Relaxed structures: LiAgPb2Cl6

In LiAgPb2Cl6, one Cl atom in 18 (site 2 of 2) was replaced by O, S or Br. All runs used one cell of 30 atoms, in which the atoms and the lattice relaxed.

LiAgPb2Cl6 (R3), relaxed in HSE06:
{"group": "R3", "cell": {"a": 7.12, "c": 18.64}, "sites": [["Ag", "3a", 0, 0, 0.5067], ["Cl", "9b", 0.0548, 0.3376, 0.0662], ["Cl", "9b", 0.0623, 0.6982, 0.5694], ["Li", "3a", 0, 0, 0.0022], ["Pb", "3a", 0, 0, 0.3023], ["Pb", "3a", 0, 0, 0.7982]]}

S substituting for Cl (site 2 of 2) in LiAgPb2Cl6 (R3), 1 in 18, spin-polarized, relaxed in HSE06:
30
Lattice="-7.0561 0.0464 -0.0127 -3.4886 -6.1833 0.0297 0.0335 -0.1109 18.6445" pbc="T T T"
Li -0.084 -0.031 0.015
Cl -4.937 -0.304 1.212
Cl -4.384 -4.118 1.266
Cl -1.458 -1.763 1.269
Pb -7.071 -4.087 2.457
Ag -3.504 -2.024 3.221
Cl -6.237 -5.93 4.429
Cl -5.877 -2.395 4.368
Cl -9.082 -3.804 4.512
Pb -3.5 -6.103 5.644
Li -6.96 -3.957 6.196
Cl -4.883 -4.447 7.384
Cl -8.488 -5.716 7.554
Cl -7.649 -1.934 7.559
Pb -3.306 -2.291 8.82
Ag -6.794 -0.011 9.314
Cl -2.045 -0.443 10.539
S -2.593 -4.234 10.578
Cl -5.357 -1.927 10.761
Pb -7.066 -4.237 11.743
Li -3.704 -2.139 12.769
Cl -1.379 -2.531 13.51
Cl -7.854 -6.182 13.7
Cl -4.906 -3.895 13.876
Pb -0.07 -0.088 14.864
Ag -7.045 -4.17 15.664
Cl -9.416 -4.561 16.801
Cl -5.582 -6.114 16.887
Cl -6.271 -1.915 16.864
Pb -3.581 -2.165 18.067

S substituting for Cl (site 2 of 2) in LiAgPb2Cl6 (R3), 1 in 18, spin-polarized, relaxed in PBEsol:
30
Lattice="-6.9733 0.049 -0.001 -3.4443 -6.0216 0.0353 0.0035 -0.1108 18.0524" pbc="T T T"
Cl -1.411 -1.663 1.249
Cl -4.874 -0.281 1.238
Cl -4.277 -3.983 1.279
Pb -6.975 -3.952 2.355
Ag -3.479 -1.972 3.049
Cl -6.183 -5.806 4.335
Cl -5.73 -2.349 4.347
Cl -8.962 -3.637 4.407
Pb -3.427 -5.975 5.414
Li -6.92 -3.961 6.021
Cl -8.358 -5.575 7.313
Cl -4.863 -4.425 7.287
Cl -7.556 -1.866 7.42
Pb -3.341 -2.228 8.476
Ag -10.291 -5.993 9.082
S -2.707 -4.09 10.339
Cl -5.425 -1.809 10.36
Cl -2.123 -0.51 10.365
Pb -7.055 -4.133 11.318
Li -3.587 -2.14 12.15
Cl -8.335 -2.461 13.212
Cl -7.735 -6.062 13.284
Cl -4.886 -3.76 13.403
Pb -3.506 -6.097 14.328
Ag -6.98 -4.054 15.108
Cl -9.261 -4.44 16.324
Cl -6.223 -1.872 16.346
Cl -5.506 -5.88 16.351
Pb -3.533 -2.086 17.427
Li -3.486 -6.123 18.034

S substituting for Cl (site 2 of 2) in LiAgPb2Cl6 (R3), 1 in 18, spin-polarized, relaxed in r2SCAN:
30
Lattice="-7.0555 0.0478 -0.001 -3.4867 -6.1234 0.0273 0.0036 -0.0878 18.1947" pbc="T T T"
Cl -4.934 -0.294 1.238
Cl -4.344 -4.059 1.27
Cl -1.431 -1.693 1.251
Pb -7.068 -4.024 2.368
Ag -3.531 -2.003 3.083
Cl -6.272 -5.888 4.363
Cl -9.086 -3.72 4.432
Cl -5.834 -2.393 4.362
Pb -3.487 -6.075 5.443
Li -7 -4.015 6.084
Cl -4.918 -4.503 7.324
Cl -8.478 -5.66 7.365
Cl -7.64 -1.921 7.454
Pb -3.366 -2.279 8.549
Ag -10.389 -6.104 9.141
S -2.715 -4.174 10.396
Cl -2.137 -0.506 10.409
Cl -5.447 -1.827 10.46
Pb -7.124 -4.18 11.397
Li -3.641 -2.1 12.315
Cl -8.427 -2.475 13.276
Cl -7.815 -6.119 13.383
Cl -4.908 -3.779 13.516
Pb -3.555 -6.157 14.438
Ag -7.061 -4.082 15.241
Cl -9.397 -4.495 16.445
Cl -5.576 -5.977 16.464
Cl -6.293 -1.863 16.471
Pb -3.583 -2.102 17.562
Li -3.537 -6.209 18.192

Br substituting for Cl (site 2 of 2) in LiAgPb2Cl6 (R3), 1 in 18, relaxed in HSE06:
30
Lattice="-7.1561 0.0178 -0.0225 -3.5627 -6.1618 -0.0052 0.0585 -0.018 18.7367" pbc="T T T"
Li -3.558 -6.147 0.057
Cl -4.377 -4.051 1.229
Cl -1.412 -1.72 1.229
Cl -4.938 -0.304 1.224
Pb -7.142 -4.081 2.423
Ag -3.567 -2.045 3.247
Cl -6.273 -5.94 4.349
Cl -9.19 -3.889 4.368
Cl -5.954 -2.411 4.381
Pb -3.548 -6.155 5.618
Li -7.125 -4.123 6.232
Cl -8.525 -5.885 7.36
Cl -4.932 -4.438 7.426
Cl -7.984 -2 7.421
Pb -3.608 -2.078 8.679
Ag -0.079 -0.17 9.418
Br -2.664 -4.082 10.641
Cl -5.64 -1.919 10.609
Cl -2.426 -0.437 10.692
Pb -7.037 -4.128 11.952
Li -3.462 -2.004 12.655
Cl -8.416 -2.364 13.725
Cl -7.877 -6.14 13.79
Cl -4.882 -3.761 13.784
Pb -10.642 -6.127 14.968
Ag -7.062 -4.083 15.767
Cl -5.54 -5.948 16.925
Cl -9.449 -4.451 16.904
Cl -6.236 -1.828 16.922
Pb -3.509 -2.038 18.16

Br substituting for Cl (site 2 of 2) in LiAgPb2Cl6 (R3), 1 in 18, relaxed in PBEsol:
30
Lattice="-7.0162 0.0064 -0.0191 -3.5025 -6.0691 -0.0149 0.0503 0.0166 18.1933" pbc="T T T"
Cl -4.272 -3.999 1.232
Cl -1.392 -1.667 1.24
Cl -4.854 -0.328 1.231
Pb -7.01 -4.019 2.283
Ag -3.504 -2.005 3.089
Cl -6.198 -5.878 4.254
Cl -9.024 -3.791 4.271
Cl -5.806 -2.399 4.276
Pb -3.497 -6.051 5.385
Li -6.997 -4.055 5.982
Cl -8.384 -5.77 7.2
Cl -4.855 -4.387 7.248
Cl -7.813 -1.991 7.239
Pb -3.527 -2.031 8.375
Ag -7.057 -0.133 9.052
Br -2.665 -4.025 10.389
Cl -5.506 -1.806 10.379
Cl -2.317 -0.421 10.386
Pb -6.903 -4.051 11.56
Li -3.451 -1.959 12.175
Cl -7.713 -6.038 13.423
Cl -8.286 -2.335 13.364
Cl -4.809 -3.657 13.45
Pb -10.457 -6.029 14.468
Ag -6.952 -3.991 15.241
Cl -9.246 -4.396 16.441
Cl -5.46 -5.785 16.459
Cl -6.166 -1.813 16.474
Pb -3.452 -1.979 17.57
Li -3.449 -6.029 18.174

Br substituting for Cl (site 2 of 2) in LiAgPb2Cl6 (R3), 1 in 18, relaxed in r2SCAN:
30
Lattice="-7.1092 0.004 -0.0227 -3.5511 -6.151 -0.022 0.0599 0.0326 18.3625" pbc="T T T"
Li -3.548 -6.129 0
Cl -4.33 -4.056 1.226
Cl -1.41 -1.69 1.241
Cl -4.92 -0.335 1.231
Pb -7.105 -4.078 2.301
Ag -3.553 -2.033 3.125
Cl -6.277 -5.945 4.282
Cl -9.141 -3.865 4.292
Cl -5.904 -2.436 4.304
Pb -3.548 -6.139 5.425
Li -7.096 -4.112 6.055
Cl -8.5 -5.858 7.244
Cl -4.919 -4.446 7.297
Cl -7.922 -2.028 7.282
Pb -3.575 -2.057 8.458
Ag -7.156 -0.116 9.132
Br -2.678 -4.057 10.486
Cl -5.582 -1.832 10.456
Cl -2.367 -0.412 10.469
Pb -6.983 -4.089 11.667
Li -3.471 -1.966 12.323
Cl -7.802 -6.108 13.535
Cl -8.38 -2.344 13.474
Cl -4.858 -3.683 13.563
Pb -10.582 -6.089 14.601
Ag -7.032 -4.029 15.389
Cl -5.514 -5.86 16.602
Cl -9.373 -4.439 16.584
Cl -6.23 -1.807 16.62
Pb -3.489 -1.989 17.734
